Monoclinic Mg3ZnF8 from first principles

The starting structure is that of MgF2 (P4_2/mnm), with 1/4 of the Mg replaced by Zn in one ordered arrangement.

We optimised the atoms and lattice with plane-wave PBEsol in VASP, keeping the symmetry. For comparison we relaxed it with the machine-learned potential SevenNet-0.

Computing times, on virtual CPUs of a shared server
Method | k-points | One run
PBEsol (VASP) | 6×6×6 | 79 s on 6 CPUs
mBJ (VASP) | 6×6×6 | 2.4 min on 4 CPUs
SevenNet-0 | n/a | under 1 s on 1 CPU
One run is the wall time to compute the 12-atom cell from scratch, at fixed geometry with those k-points, plus any analysis of its bands, orbitals and charges, which differs between methods.

The crystal is monoclinic (C2/m). Its primitive cell in extended XYZ format, in Å:
12
Lattice="4.6485 -3.0762 0.006 4.6485 3.0762 0.006 0.006 0 4.653" pbc="T T T"
F 5.578 1.575 3.258
F 6.063 0 0.895
F 3.725 1.575 1.407
F 3.24 0 3.77
F 5.578 -1.575 3.258
F 1.421 0 0.923
F 3.725 -1.575 1.407
F 7.882 0 3.742
Mg 2.324 1.538 0.003
Mg 0.003 0 2.326
Mg 2.324 -1.538 0.003
Zn 4.651 0 2.332

Mg has 6 F at 1.98 to 2.01 Å; Zn has 6 F at 2.02 to 2.05 Å.

Method | Formation energy (eV/atom) | Bulk modulus (GPa) | Shear modulus (GPa)
PBEsol | −3.251 | n/a | n/a
SevenNet-0 | −3.202 | 88 | 43

At 0 K, PBEsol in the program Quantum ESPRESSO finds no imaginary vibration at the zone centre.